Relaxed structures: InGaAl2N4

Biaxial strain was applied to InGaAl2N4 in the (010) plane. Positive strain is tensile. Indices refer to the conventional cell of the ordered crystal (Pm). On the hexagonal axes of the simpler crystal in which Ga and In aren't told apart, (010) is of the type {11-20}. The atoms and the rest of the lattice relaxed, so that the only stress is the imposed one.

InGaAl2N4 (Pm), -2.4% biaxial strain in the (010) plane, relaxed in PBEsol (VASP):
{"group": "Pm", "cell": {"a": 5.127, "b": 3.281, "c": 5.481, "beta": 90.15}, "sites": [["Al", "1a", 0, 0, 0.3384], ["Al", "1b", 0.0019, 0.5, 0.8272], ["Ga", "1a", 0.5009, 0, 0.6686], ["In", "1b", 0.5, 0.5, 0.166], ["N", "1a", 0.1196, 0, 0.6721], ["N", "1a", 0.6407, 0, 0.3524], ["N", "1b", 0.0845, 0.5, 0.1688], ["N", "1b", 0.6359, 0.5, 0.8065]]}

InGaAl2N4 (Pm), -1.2% biaxial strain in the (010) plane, relaxed in PBEsol (VASP):
{"group": "Pm", "cell": {"a": 5.19, "b": 3.248, "c": 5.548, "beta": 90.15}, "sites": [["Al", "1a", 0.9986, 0, 0.3388], ["Al", "1b", 0.0009, 0.5, 0.8276], ["Ga", "1a", 0.5004, 0, 0.6676], ["In", "1b", 0.4983, 0.5, 0.1651], ["N", "1a", 0.1207, 0, 0.6697], ["N", "1a", 0.642, 0, 0.3549], ["N", "1b", 0.0857, 0.5, 0.1667], ["N", "1b", 0.6369, 0.5, 0.8097]]}

InGaAl2N4 (Pm), +1.2% biaxial strain in the (010) plane, relaxed in PBEsol (VASP):
{"group": "Pm", "cell": {"a": 5.316, "b": 3.194, "c": 5.683, "beta": 90.15}, "sites": [["Al", "1a", 0.9961, 0, 0.3393], ["Al", "1b", 0.9995, 0.5, 0.8284], ["Ga", "1a", 0.5, 0, 0.6657], ["In", "1b", 0.4958, 0.5, 0.1634], ["N", "1a", 0.1222, 0, 0.6661], ["N", "1a", 0.6438, 0, 0.3587], ["N", "1b", 0.0877, 0.5, 0.1635], ["N", "1b", 0.6385, 0.5, 0.8149]]}

InGaAl2N4 (Pm), +2.4% biaxial strain in the (010) plane, relaxed in PBEsol (VASP):
{"group": "Pm", "cell": {"a": 5.379, "b": 3.172, "c": 5.751, "beta": 90.15}, "sites": [["Al", "1a", 0.995, 0, 0.3394], ["Al", "1b", 0.999, 0.5, 0.8286], ["Ga", "1a", 0.5002, 0, 0.6649], ["In", "1b", 0.4949, 0.5, 0.1628], ["N", "1a", 0.1226, 0, 0.6648], ["N", "1a", 0.6445, 0, 0.3602], ["N", "1b", 0.0885, 0.5, 0.1624], ["N", "1b", 0.639, 0.5, 0.8169]]}

InGaAl2N4 (Pm), +2.4% biaxial strain in the (010) plane, other dimensions held, relaxed in PBEsol (VASP):
{"group": "Pm", "cell": {"a": 5.379, "b": 3.219, "c": 5.751, "beta": 90.15}, "sites": [["Al", "1a", 0.9953, 0, 0.3391], ["Al", "1b", 0.9993, 0.5, 0.8284], ["Ga", "1a", 0.5007, 0, 0.6653], ["In", "1b", 0.4961, 0.5, 0.1636], ["N", "1a", 0.122, 0, 0.6658], ["N", "1a", 0.6437, 0, 0.3587], ["N", "1b", 0.0881, 0.5, 0.1636], ["N", "1b", 0.6384, 0.5, 0.8155]]}
